Relaxed structures: ZrSnS4

Shear strain was applied to ZrSnS4 between [1-100] and [0001]. The strain is the decrease of the right angle between them, in hundredths of a radian. Only the atoms relaxed in the strained cells.

ZrSnS4 (P3m1), relaxed in PBE+D3(BJ) (GPAW):
{"group": "P3m1", "cell": {"a": 3.648, "c": 23.172}, "sites": [["S", "1a", 0, 0, 0.3735], ["S", "1a", 0, 0, 0.8748], ["S", "1b", "1/3", "2/3", 0.0027], ["S", "1b", "1/3", "2/3", 0.2499], ["S", "1b", "1/3", "2/3", 0.4987], ["S", "1b", "1/3", "2/3", 0.7518], ["S", "1c", "2/3", "1/3", 0.1247], ["S", "1c", "2/3", "1/3", 0.6239], ["Sn", "1a", 0, 0, 0.6878], ["Sn", "1c", "2/3", "1/3", 0.9387], ["Zr", "1a", 0, 0, 0.1873], ["Zr", "1c", "2/3", "1/3", 0.4361]]}

ZrSnS4 (P3m1), +1.5% shear strain between [1-100] and [0001], relaxed in PBE+D3(BJ) (GPAW):
{"group": "Cm", "cell": {"a": 6.32, "b": 3.649, "c": 23.166, "beta": 90.86}, "sites": [["S", "2a", 0.0015, 0, 0.7518], ["S", "2a", 0.0033, 0, 0.0027], ["S", "2a", 0.0039, 0, 0.2499], ["S", "2a", 0.0041, 0, 0.4987], ["S", "2a", 0.1619, 0.5, 0.6239], ["S", "2a", 0.1639, 0.5, 0.1247], ["S", "2a", 0.3305, 0, 0.8748], ["S", "2a", 0.3308, 0, 0.3736], ["Sn", "2a", 0.1668, 0.5, 0.9387], ["Sn", "2a", 0.3316, 0, 0.6878], ["Zr", "2a", 0.1677, 0.5, 0.4361], ["Zr", "2a", 0.3341, 0, 0.1873]]}

ZrSnS4 (P3m1), +3% shear strain between [1-100] and [0001], relaxed in PBE+D3(BJ) (GPAW):
{"group": "Cm", "cell": {"a": 6.321, "b": 3.649, "c": 23.168, "beta": 91.72}, "sites": [["S", "2a", 0.0064, 0, 0.0027], ["S", "2a", 0.0092, 0, 0.2498], ["S", "2a", 0.0127, 0, 0.4987], ["S", "2a", 0.1515, 0.5, 0.6241], ["S", "2a", 0.1626, 0.5, 0.1246], ["S", "2a", 0.3272, 0, 0.8748], ["S", "2a", 0.3328, 0, 0.3735], ["S", "2a", 0.4973, 0.5, 0.7521], ["Sn", "2a", 0.1666, 0.5, 0.9387], ["Sn", "2a", 0.3242, 0, 0.688], ["Zr", "2a", 0.1733, 0.5, 0.436], ["Zr", "2a", 0.3363, 0, 0.1872]]}

ZrSnS4 (P3m1), +4.5% shear strain between [1-100] and [0001], relaxed in PBE+D3(BJ) (GPAW):
{"group": "Cm", "cell": {"a": 6.321, "b": 3.649, "c": 23.172, "beta": 92.58}, "sites": [["S", "2a", 0.0041, 0, 0.0028], ["S", "2a", 0.0184, 0, 0.2496], ["S", "2a", 0.0348, 0, 0.4983], ["S", "2a", 0.1294, 0.5, 0.6246], ["S", "2a", 0.1649, 0.5, 0.1244], ["S", "2a", 0.318, 0, 0.8748], ["S", "2a", 0.348, 0, 0.3731], ["S", "2a", 0.4819, 0.5, 0.7526], ["Sn", "2a", 0.1609, 0.5, 0.9387], ["Sn", "2a", 0.3054, 0, 0.6885], ["Zr", "2a", 0.1922, 0.5, 0.4356], ["Zr", "2a", 0.342, 0, 0.187]]}
